TaVC2 (Imm2)

TaVC2 was modelled from TaVN2 (Imm2; itself made from TaN by substitution) by replacing N by C.

GPAW relaxed the cell in PBEsol, with GPAW's PBE PAW data sets, plane waves to 850 eV, Gaussian smearing of 0.1 eV. A copy was also relaxed with the machine-learned potential PET-OMat-S.

Computing times, on virtual CPUs of a shared server
Method | k-points | One run
PBEsol (GPAW) | 16×16×16 | 3.6 min on 8 CPUs
revTPSS (VASP) | 16×16×16 | not given
PET-OMat-S | n/a | under 1 s on 1 CPU
One run is the wall time to compute the 4-atom cell from scratch, at fixed geometry with those k-points, plus any analysis of its bands, orbitals and charges, which differs between methods.

The density of states is a broadened average over interpolated bands, and can be 20% or more from the value at the Fermi level itself. The formation energy's elemental references include diamond-cubic C.

The crystal is orthorhombic (Imm2). Its primitive cell in fractional coordinates:
a, b, c = 4.025, 4.025, 4.025 Å; α, β, γ = 137.08°, 93.35°, 102.08°
C 0.5989 0.3365 0.2624
C 0.0742 0.3365 0.7376
V 0.9977 0.9977 0
Ta 0.496 0.996 0.5

At 0 K, PET-OMat-S finds no imaginary vibration in a supercell of 32 atoms.

Method | Formation energy (eV/atom) | Volume per atom (Å³) | Bulk modulus (GPa) | Density of states within 0.4 eV of E_F (states/eV per atom)
PBEsol | −0.156 | 10.29 | n/a | 0.82
PET-OMat-S | −0.212 | 10.47 | 291 | n/a

It has no band gap in PBEsol, and the states at the Fermi level are mainly V d and Ta d.